Relaxed structures: Ta7Mo

Biaxial strain was applied to Ta7Mo in the (010) plane. Positive strain is tensile. The atoms and the rest of the lattice relaxed, so that the only stress is the imposed one.

Ta7Mo (Cmmm), relaxed in optPBE-vdW (VASP):
{"group": "Cmmm", "cell": {"a": 6.625, "b": 13.225, "c": 3.29}, "sites": [["Mo", "2b", 0, 0.5, 0], ["Ta", "2a", 0, 0, 0], ["Ta", "4i", 0, 0.2459, 0], ["Ta", "8q", 0.2426, 0.3777, 0.5]]}

Ta7Mo (Cmmm), relaxed in HSE06 (our DFT code):
{"group": "Cmmm", "cell": {"a": 6.623, "b": 13.177, "c": 3.249}, "sites": [["Mo", "2b", 0, 0.5, 0], ["Ta", "2a", 0, 0, 0], ["Ta", "4i", 0, 0.2446, 0], ["Ta", "8q", 0.24, 0.3788, 0.5]]}

Ta7Mo (Cmmm), -0.8% biaxial strain in the (010) plane, relaxed in r2SCAN (our DFT code):
{"group": "Cmmm", "cell": {"a": 6.529, "b": 13.267, "c": 3.247}, "sites": [["Mo", "2b", 0, 0.5, 0], ["Ta", "2a", 0, 0, 0], ["Ta", "4i", 0, 0.2458, 0], ["Ta", "8q", 0.2424, 0.3781, 0.5]]}

Ta7Mo (Cmmm), -0.8% biaxial strain in the (010) plane, relaxed in PBEsol (our DFT code):
{"group": "Cmmm", "cell": {"a": 6.484, "b": 13.171, "c": 3.222}, "sites": [["Mo", "2b", 0, 0.5, 0], ["Ta", "2a", 0, 0, 0], ["Ta", "4i", 0, 0.2465, 0], ["Ta", "8q", 0.2432, 0.3777, 0.5]]}

Ta7Mo (Cmmm), -0.8% biaxial strain in the (010) plane, relaxed in optPBE-vdW (VASP):
{"group": "Cmmm", "cell": {"a": 6.573, "b": 13.345, "c": 3.264}, "sites": [["Mo", "2b", 0, 0.5, 0], ["Ta", "2a", 0, 0, 0], ["Ta", "4i", 0, 0.2461, 0], ["Ta", "8q", 0.2429, 0.3778, 0.5]]}

Ta7Mo (Cmmm), -0.8% biaxial strain in the (010) plane, relaxed in HSE06 (our DFT code):
{"group": "Cmmm", "cell": {"a": 6.57, "b": 13.303, "c": 3.223}, "sites": [["Mo", "2b", 0, 0.5, 0], ["Ta", "2a", 0, 0, 0], ["Ta", "4i", 0, 0.2449, 0], ["Ta", "8q", 0.2403, 0.3789, 0.5]]}

Ta7Mo (Cmmm), -1.6% biaxial strain in the (010) plane, relaxed in r2SCAN (our DFT code):
{"group": "Cmmm", "cell": {"a": 6.477, "b": 13.39, "c": 3.221}, "sites": [["Mo", "2b", 0, 0.5, 0], ["Ta", "2a", 0, 0, 0], ["Ta", "4i", 0, 0.2461, 0], ["Ta", "8q", 0.2427, 0.3782, 0.5]]}

Ta7Mo (Cmmm), -1.6% biaxial strain in the (010) plane, relaxed in PBEsol (our DFT code):
{"group": "Cmmm", "cell": {"a": 6.432, "b": 13.289, "c": 3.196}, "sites": [["Mo", "2b", 0, 0.5, 0], ["Ta", "2a", 0, 0, 0], ["Ta", "4i", 0, 0.2466, 0], ["Ta", "8q", 0.2435, 0.3778, 0.5]]}

Ta7Mo (Cmmm), -1.6% biaxial strain in the (010) plane, relaxed in optPBE-vdW (VASP):
{"group": "Cmmm", "cell": {"a": 6.52, "b": 13.47, "c": 3.238}, "sites": [["Mo", "2b", 0, 0.5, 0], ["Ta", "2a", 0, 0, 0], ["Ta", "4i", 0, 0.2463, 0], ["Ta", "8q", 0.2431, 0.3779, 0.5]]}

Ta7Mo (Cmmm), -1.6% biaxial strain in the (010) plane, relaxed in HSE06 (our DFT code):
{"group": "Cmmm", "cell": {"a": 6.517, "b": 13.424, "c": 3.197}, "sites": [["Mo", "2b", 0, 0.5, 0], ["Ta", "2a", 0, 0, 0], ["Ta", "4i", 0, 0.245, 0], ["Ta", "8q", 0.2405, 0.3791, 0.5]]}

Ta7Mo (Cmmm), -2.4% biaxial strain in the (010) plane, relaxed in r2SCAN (our DFT code):
{"group": "Cmmm", "cell": {"a": 6.424, "b": 13.516, "c": 3.194}, "sites": [["Mo", "2b", 0, 0.5, 0], ["Ta", "2a", 0, 0, 0], ["Ta", "4i", 0, 0.2463, 0], ["Ta", "8q", 0.2431, 0.3784, 0.5]]}

Ta7Mo (Cmmm), -2.4% biaxial strain in the (010) plane, relaxed in PBEsol (our DFT code):
{"group": "Cmmm", "cell": {"a": 6.379, "b": 13.413, "c": 3.17}, "sites": [["Mo", "2b", 0, 0.5, 0], ["Ta", "2a", 0, 0, 0], ["Ta", "4i", 0, 0.2467, 0], ["Ta", "8q", 0.2438, 0.378, 0.5]]}

Ta7Mo (Cmmm), -2.4% biaxial strain in the (010) plane, relaxed in optPBE-vdW (VASP):
{"group": "Cmmm", "cell": {"a": 6.467, "b": 13.599, "c": 3.212}, "sites": [["Mo", "2b", 0, 0.5, 0], ["Ta", "2a", 0, 0, 0], ["Ta", "4i", 0, 0.2464, 0], ["Ta", "8q", 0.2434, 0.3781, 0.5]]}

Ta7Mo (Cmmm), -2.4% biaxial strain in the (010) plane, relaxed in HSE06 (our DFT code):
{"group": "Cmmm", "cell": {"a": 6.464, "b": 13.563, "c": 3.171}, "sites": [["Mo", "2b", 0, 0.5, 0], ["Ta", "2a", 0, 0, 0], ["Ta", "4i", 0, 0.2451, 0], ["Ta", "8q", 0.2409, 0.3794, 0.5]]}

Ta7Mo (Cmmm), -2.4% biaxial strain in the (010) plane, other dimensions held, relaxed in r2SCAN (our DFT code):
{"group": "Cmmm", "cell": {"a": 6.424, "b": 13.147, "c": 3.194}, "sites": [["Mo", "2b", 0, 0.5, 0], ["Ta", "2a", 0, 0, 0], ["Ta", "4i", 0, 0.2462, 0], ["Ta", "8q", 0.243, 0.3779, 0.5]]}

Ta7Mo (Cmmm), -2.4% biaxial strain in the (010) plane, other dimensions held, relaxed in PBEsol (our DFT code):
{"group": "Cmmm", "cell": {"a": 6.379, "b": 13.056, "c": 3.17}, "sites": [["Mo", "2b", 0, 0.5, 0], ["Ta", "2a", 0, 0, 0], ["Ta", "4i", 0, 0.2468, 0], ["Ta", "8q", 0.2438, 0.3776, 0.5]]}

Ta7Mo (Cmmm), -2.4% biaxial strain in the (010) plane, other dimensions held, relaxed in optPBE-vdW (VASP):
{"group": "Cmmm", "cell": {"a": 6.467, "b": 13.222, "c": 3.212}, "sites": [["Mo", "2b", 0, 0.5, 0], ["Ta", "2a", 0, 0, 0], ["Ta", "4i", 0, 0.2465, 0], ["Ta", "8q", 0.2434, 0.3776, 0.5]]}

Ta7Mo (Cmmm), -2.4% biaxial strain in the (010) plane, other dimensions held, relaxed in HSE06 (our DFT code):
{"group": "Cmmm", "cell": {"a": 6.464, "b": 13.178, "c": 3.171}, "sites": [["Mo", "2b", 0, 0.5, 0], ["Ta", "2a", 0, 0, 0], ["Ta", "4i", 0, 0.2453, 0], ["Ta", "8q", 0.2412, 0.3786, 0.5]]}
